Orthorhombic GaNbO4 from first principles

This crystal was modelled from AlNbO4 (P21212; itself made from SnO2 by substitution) by replacing Al by Ga.

How was it computed?
Our DFT code relaxed the cell in r2SCAN, with our DFT code's soft PAW datasets, plane waves to 500 eV, Gaussian smearing of 0.02 eV. That geometry also served for G0W0@r2SCAN (VASP).

Computing times, on virtual CPUs of a shared AMD EPYC server
Method | k-points | One run
r2SCAN (our DFT code) | 6×5×5 | 34 s on 1 CPU
revTPSS (VASP) | 6×5×5 | not given
MS1 (VASP) | 6×5×5 | not given
DD-r2SCANH (VASP) | 3×3×3 | not given
HSE06 (VASP) | 3×3×3 | not given
G0W0@r2SCAN (VASP) | 3×2×2 | not given
evGW0@r2SCAN (VASP) | 3×2×2 | not given
One run is the wall time to compute the 12-atom cell from scratch, at fixed geometry with those k-points, plus any analysis of its bands, orbitals and charges, which differs between methods. One run of DD-r2SCANH (VASP) leaves out the run for its permittivity.

The G0W0@r2SCAN gap is rough, as its basis and k-mesh aren't fully converged. For the thermal conductivity, force constants were fitted to randomly displaced supercells, with k-meshes of their own, for the phonons' Boltzmann equation with three-phonon, four-phonon and isotope scattering. The crystal is perfect, ordered and at its 0 K volume, and conduction and scattering by electrons are left out. With r2SCAN or PBEsol, half of about 90 measured crystals came within a fifth and nine in ten within a factor of 2, not counting the softest and most anharmonic, for which no value is given. Heat that tunnels between modes is added, by Wigner's formula. Where vibrations are sensitive to thermal motion, as here, PBEsol has typically come out a sixth too low.

Where are the atoms?
{"space_group": "P21212 (No. 18)", "abc_angstrom": [4.619, 4.96, 5.623], "angles": [90, 90, 90], "sites": [["O", "4c", 0.2662, 0.6697, 0.1326], ["O", "4c", 0.275, 0.1753, 0.3631], ["Ga", "2a", 0, 0, 0.5641], ["Nb", "2b", 0.5, 0, 0.0999]]}

What does the calculation predict?
Band gap (eV): r2SCAN gives 2.64, G0W0@r2SCAN gives 3.58
Formation energy (eV/atom): r2SCAN gives −2.504
Volume per atom (Å³): r2SCAN gives 10.74
Mean lattice thermal conductivity at 300 K (W/(m K)): r2SCAN gives 2.45

In r2SCAN the gap is indirect; the valence edge is mainly O p; the conduction edge is mainly Nb d. The self-consistent evGW0@r2SCAN in the program VASP gives a band gap of 3.82 eV.

What has been measured?
A sample of this composition has been made, with a cell that fits C2/m (Morosin et al., 1965).

What is known of its stability?
At 0 K, r2SCAN finds no imaginary vibration at the zone centre, though the machine-learned potential PET-OMAD-S finds a vibration that is very soft or unstable.